Relaxed structures: CrMoN2

Biaxial strain was applied to CrMoN2 in the (11-20) plane. Positive strain is tensile. The atoms and the rest of the lattice relaxed, so that the only stress is the imposed one.

CrMoN2 (P-3m1), -0.75% biaxial strain in the (11-20) plane, relaxed in PBE (Quantum ESPRESSO) (doubtful):
{"group": "C2/m", "cell": {"a": 4.804, "b": 2.809, "c": 5.355, "beta": 90.0}, "sites": [["Cr", "2a", 0, 0, 0], ["Mo", "2c", 0, 0, 0.5], ["N", "4i", 0.1653, 0.5, 0.2317]]}

CrMoN2 (P-3m1), -1.5% biaxial strain in the (11-20) plane, relaxed in PBE (Quantum ESPRESSO) (doubtful):
{"group": "C2/m", "cell": {"a": 4.767, "b": 2.825, "c": 5.315, "beta": 90.0}, "sites": [["Cr", "2a", 0, 0, 0], ["Mo", "2c", 0, 0, 0.5], ["N", "4i", 0.1638, 0.5, 0.2315]]}

CrMoN2 (P-3m1), -2.25% biaxial strain in the (11-20) plane, relaxed in PBE (Quantum ESPRESSO) (doubtful):
{"group": "C2/m", "cell": {"a": 4.731, "b": 2.842, "c": 5.274, "beta": 90.0}, "sites": [["Cr", "2a", 0, 0, 0], ["Mo", "2c", 0, 0, 0.5], ["N", "4i", 0.1621, 0.5, 0.2313]]}

CrMoN2 (P-3m1), -2.25% biaxial strain in the (11-20) plane, other dimensions held, relaxed in PBE (Quantum ESPRESSO) (doubtful):
{"group": "C2/m", "cell": {"a": 4.731, "b": 2.794, "c": 5.274, "beta": 90.0}, "sites": [["Cr", "2a", 0, 0, 0], ["Mo", "2c", 0, 0, 0.5], ["N", "4i", 0.164, 0.5, 0.231]]}
